Relaxed structures: TlInTe2

Biaxial strain was applied to TlInTe2 in the (100) plane. Positive strain is tensile. The atoms and the rest of the lattice relaxed, so that the only stress is the imposed one.

TlInTe2 (I4/mcm), -1% biaxial strain in the (100) plane, relaxed in r2SCAN (VASP):
{"group": "Ibam", "cell": {"a": 8.572, "b": 8.734, "c": 7.208}, "sites": [["In", "4b", 0, 0.5, 0.25], ["Te", "8j", 0.1788, 0.3225, 0.5], ["Tl", "4a", 0, 0, 0.25]]}

TlInTe2 (I4/mcm), -1% biaxial strain in the (100) plane, relaxed in PBEsol (Quantum ESPRESSO):
{"group": "Ibam", "cell": {"a": 8.31, "b": 8.467, "c": 7.052}, "sites": [["In", "4b", 0, 0.5, 0.25], ["Te", "8j", 0.1865, 0.3146, 0.5], ["Tl", "4a", 0, 0, 0.25]]}

TlInTe2 (I4/mcm), -2% biaxial strain in the (100) plane, relaxed in r2SCAN (VASP):
{"group": "Ibam", "cell": {"a": 8.485, "b": 8.815, "c": 7.135}, "sites": [["In", "4b", 0, 0.5, 0.25], ["Te", "8j", 0.1802, 0.3223, 0.5], ["Tl", "4a", 0, 0, 0.25]]}

TlInTe2 (I4/mcm), -2% biaxial strain in the (100) plane, relaxed in PBEsol (Quantum ESPRESSO):
{"group": "Ibam", "cell": {"a": 8.226, "b": 8.551, "c": 6.981}, "sites": [["In", "4b", 0, 0.5, 0.25], ["Te", "8j", 0.1877, 0.3143, 0.5], ["Tl", "4a", 0, 0, 0.25]]}

TlInTe2 (I4/mcm), -3% biaxial strain in the (100) plane, relaxed in r2SCAN (VASP):
{"group": "Ibam", "cell": {"a": 8.399, "b": 8.903, "c": 7.062}, "sites": [["In", "4b", 0, 0.5, 0.25], ["Te", "8j", 0.1815, 0.3222, 0.5], ["Tl", "4a", 0, 0, 0.25]]}

TlInTe2 (I4/mcm), -3% biaxial strain in the (100) plane, relaxed in PBEsol (Quantum ESPRESSO):
{"group": "Ibam", "cell": {"a": 8.142, "b": 8.644, "c": 6.91}, "sites": [["In", "4b", 0, 0.5, 0.25], ["Te", "8j", 0.1887, 0.314, 0.5], ["Tl", "4a", 0, 0, 0.25]]}

TlInTe2 (I4/mcm), -3% biaxial strain in the (100) plane, other dimensions held, relaxed in r2SCAN (VASP):
{"group": "Ibam", "cell": {"a": 8.399, "b": 8.658, "c": 7.062}, "sites": [["In", "4b", 0, 0.5, 0.25], ["Te", "8j", 0.1825, 0.3192, 0.5], ["Tl", "4a", 0, 0, 0.25]]}

TlInTe2 (I4/mcm), -3% biaxial strain in the (100) plane, other dimensions held, relaxed in PBEsol (Quantum ESPRESSO):
{"group": "Ibam", "cell": {"a": 8.142, "b": 8.394, "c": 6.91}, "sites": [["In", "4b", 0, 0.5, 0.25], ["Te", "8j", 0.1902, 0.3109, 0.5], ["Tl", "4a", 0, 0, 0.25]]}
